Relaxed structures: Hf4Ni4Si3Ge

One point defect at a time was put into Hf4Ni4Si3Ge: Ni-on-Hf antisite (site 1 of 2); Ge interstitial. The perfect cell has 24 atoms. Its lattice was held, and the atoms relaxed.

A neutral Ni-on-Hf antisite (site 1 of 2) in Hf4Ni4Si3Ge (P-43m), 24-atom cell, spin-polarized, relaxed in PBE (VASP):
{"group": "F-43m", "cell": {"a": 11.604}, "sites": [["Ge", "4c", 0.25, 0.25, 0.25], ["Ge", "4d", 0.25, 0.25, 0.75], ["Hf", "4b", 0, 0, 0.5], ["Hf", "24g", 0, 0.25, 0.25], ["Ni", "4a", 0, 0, 0], ["Ni", "16e", 0.1196, 0.1196, 0.1196], ["Ni", "16e", 0.124, 0.124, 0.624], ["Si", "24f", 0, 0, 0.2472]]}

A neutral Ge interstitial in Hf4Ni4Si3Ge (P-43m), 24-atom cell, relaxed in PBE (VASP):
{"group": "R3m", "cell": {"a": 8.205, "c": 20.099}, "sites": [["Ge", "3a", 0, 0, 0.1267], ["Ge", "3a", 0, 0, 0.6184], ["Ge", "3a", 0, 0, 0.7534], ["Hf", "3a", 0, 0, 0.3729], ["Hf", "3a", 0, 0, 0.8829], ["Hf", "9b", 0.0043, 0.5021, 0.8752], ["Hf", "9b", 0.1727, 0.3454, 0.7061], ["Ni", "3a", 0, 0, 0.0006], ["Ni", "3a", 0, 0, 0.4976], ["Ni", "9b", 0.0025, 0.5013, 0.0003], ["Ni", "9b", 0.0079, 0.5039, 0.4998], ["Si", "9b", 0.0161, 0.508, 0.1267], ["Si", "9b", 0.1696, 0.3392, 0.9577]]}
